Relaxed structures: LaYS2

In LaYS2, every Y atom was replaced by Sc or Lu. Each began in the structure of LaYS2, and the atoms and the lattice relaxed within its symmetry.

LaYS2 (R3m), relaxed in PBEsol (our DFT code):
{"group": "R3m", "cell": {"a": 3.891, "c": 20.734}, "sites": [["La", "3a", 0, 0, 0.0003], ["S", "3a", 0, 0, 0.5817], ["S", "3a", 0, 0, 0.7622], ["Y", "3a", 0, 0, 0.177]]}

LaYS2 (R3m), relaxed in vdW-DF3-opt1 (Quantum ESPRESSO):
{"group": "R3m", "cell": {"a": 3.903, "c": 20.852}, "sites": [["La", "3a", 0, 0, 0.0004], ["S", "3a", 0, 0, 0.5814], ["S", "3a", 0, 0, 0.7625], ["Y", "3a", 0, 0, 0.1769]]}

LaYS2 (R3m), relaxed in AM05 (VASP):
{"group": "R3m", "cell": {"a": 3.896, "c": 20.723}, "sites": [["La", "3a", 0, 0, 0.0001], ["S", "3a", 0, 0, 0.5817], ["S", "3a", 0, 0, 0.7622], ["Y", "3a", 0, 0, 0.1772]]}

LaYS2 (R3m), relaxed in rSCAN (GPAW):
{"group": "R3m", "cell": {"a": 3.949, "c": 20.953}, "sites": [["La", "3a", 0, 0, 0.9999], ["S", "3a", 0, 0, 0.2367], ["S", "3a", 0, 0, 0.4195], ["Y", "3a", 0, 0, 0.8227]]}

LaScS2 (R3m), relaxed in PBEsol (our DFT code):
{"group": "R3m", "cell": {"a": 3.769, "c": 20.245}, "sites": [["La", "3a", 0, 0, 0.9991], ["S", "3a", 0, 0, 0.2329], ["S", "3a", 0, 0, 0.4236], ["Sc", "3a", 0, 0, 0.8232]]}

LaScS2 (R3m), relaxed in vdW-DF3-opt1 (Quantum ESPRESSO):
{"group": "R3m", "cell": {"a": 3.778, "c": 20.377}, "sites": [["La", "3a", 0, 0, 0.9988], ["S", "3a", 0, 0, 0.2325], ["S", "3a", 0, 0, 0.424], ["Sc", "3a", 0, 0, 0.8234]]}

LaScS2 (R3m), relaxed in AM05 (VASP):
{"group": "R3m", "cell": {"a": 3.778, "c": 20.223}, "sites": [["La", "3a", 0, 0, 0.9992], ["S", "3a", 0, 0, 0.2331], ["S", "3a", 0, 0, 0.4235], ["Sc", "3a", 0, 0, 0.823]]}

LaScS2 (R3m), relaxed in rSCAN (GPAW):
{"group": "R3m", "cell": {"a": 3.825, "c": 20.481}, "sites": [["La", "3a", 0, 0, 0.001], ["S", "3a", 0, 0, 0.5755], ["S", "3a", 0, 0, 0.7678], ["Sc", "3a", 0, 0, 0.177]]}

LaLuS2 (R3m), relaxed in PBEsol (our DFT code):
{"group": "R3m", "cell": {"a": 3.827, "c": 20.598}, "sites": [["La", "3a", 0, 0, 0.9995], ["Lu", "3a", 0, 0, 0.8233], ["S", "3a", 0, 0, 0.2348], ["S", "3a", 0, 0, 0.4212]]}

LaLuS2 (R3m), relaxed in AM05 (VASP):
{"group": "R3m", "cell": {"a": 3.835, "c": 20.587}, "sites": [["La", "3a", 0, 0, 0.9997], ["Lu", "3a", 0, 0, 0.8232], ["S", "3a", 0, 0, 0.235], ["S", "3a", 0, 0, 0.421]]}

LaLuS2 (R3m), relaxed in rSCAN (GPAW):
{"group": "R3m", "cell": {"a": 3.882, "c": 20.868}, "sites": [["La", "3a", 0, 0, 0.9995], ["Lu", "3a", 0, 0, 0.8232], ["S", "3a", 0, 0, 0.2336], ["S", "3a", 0, 0, 0.4224]]}

LaScS2 (R3m), held on the lattice of LaYS2, relaxed in r2SCAN (our DFT code):
{"group": "R3m", "cell": {"a": 3.955, "c": 20.978}, "sites": [["La", "3a", 0, 0, 0.0005], ["S", "3a", 0, 0, 0.575], ["S", "3a", 0, 0, 0.7678], ["Sc", "3a", 0, 0, 0.1778]]}

LaScS2 (R3m), held on the lattice of LaYS2, relaxed in PBEsol (our DFT code):
{"group": "R3m", "cell": {"a": 3.891, "c": 20.734}, "sites": [["La", "3a", 0, 0, 0.9994], ["S", "3a", 0, 0, 0.2329], ["S", "3a", 0, 0, 0.4238], ["Sc", "3a", 0, 0, 0.8226]]}

LaScS2 (R3m), held on the lattice of LaYS2, relaxed in AM05 (VASP):
{"group": "R3m", "cell": {"a": 3.896, "c": 20.724}, "sites": [["La", "3a", 0, 0, 0.9996], ["S", "3a", 0, 0, 0.2332], ["S", "3a", 0, 0, 0.4237], ["Sc", "3a", 0, 0, 0.8224]]}

LaScS2 (R3m), held on the lattice of LaYS2, relaxed in rSCAN (GPAW):
{"group": "R3m", "cell": {"a": 3.949, "c": 20.953}, "sites": [["La", "3a", 0, 0, 0.0007], ["S", "3a", 0, 0, 0.575], ["S", "3a", 0, 0, 0.7678], ["Sc", "3a", 0, 0, 0.1776]]}
